Relaxed structures: Zr2V3Cr

In Zr2V3Cr, every V atom was replaced by Ti, Nb, Ta or W. Each began in the structure of Zr2V3Cr, and the atoms and the lattice relaxed within its symmetry.

Zr2V3Cr (R-3m), relaxed in PBEsol (Quantum ESPRESSO):
{"group": "R-3m", "cell": {"a": 5.23, "c": 11.856}, "sites": [["Cr", "3a", 0, 0, 0], ["V", "9d", 0, 0.5, 0.5], ["Zr", "6c", 0, 0, 0.3738]]}

Zr2Ti3Cr (R-3m), spin-polarized, unstable to distortion according to a learned potential, relaxed in PBEsol (Quantum ESPRESSO):
{"group": "R-3m", "cell": {"a": 5.664, "c": 11.331}, "sites": [["Cr", "3a", 0, 0, 0], ["Ti", "9d", 0, 0.5, 0.5], ["Zr", "6c", 0, 0, 0.3769]]}

Zr2Nb3Cr (R-3m), relaxed in PBEsol (Quantum ESPRESSO):
{"group": "R-3m", "cell": {"a": 5.488, "c": 12.609}, "sites": [["Cr", "3a", 0, 0, 0], ["Nb", "9d", 0, 0.5, 0.5], ["Zr", "6c", 0, 0, 0.3745]]}

Zr2Ta3Cr (R-3m), relaxed in PBEsol (Quantum ESPRESSO):
{"group": "R-3m", "cell": {"a": 5.58, "c": 12.27}, "sites": [["Cr", "3a", 0, 0, 0], ["Ta", "9d", 0, 0.5, 0.5], ["Zr", "6c", 0, 0, 0.3747]]}

Zr2W3Cr (R-3m), relaxed in PBEsol (Quantum ESPRESSO):
{"group": "R-3m", "cell": {"a": 5.322, "c": 12.655}, "sites": [["Cr", "3a", 0, 0, 0], ["W", "9d", 0, 0.5, 0.5], ["Zr", "6c", 0, 0, 0.3745]]}

Zr2Ta3Cr (R-3m), held on the lattice of Zr2V3Cr, relaxed in r2SCAN (VASP):
{"group": "R-3m", "cell": {"a": 5.348, "c": 11.699}, "sites": [["Cr", "3a", 0, 0, 0], ["Ta", "9d", 0, 0.5, 0.5], ["Zr", "6c", 0, 0, 0.3754]]}

Zr2Ta3Cr (R-3m), held on the lattice of Zr2V3Cr, relaxed in PBEsol (Quantum ESPRESSO):
{"group": "R-3m", "cell": {"a": 5.23, "c": 11.855}, "sites": [["Cr", "3a", 0, 0, 0], ["Ta", "9d", 0, 0.5, 0.5], ["Zr", "6c", 0, 0, 0.3752]]}
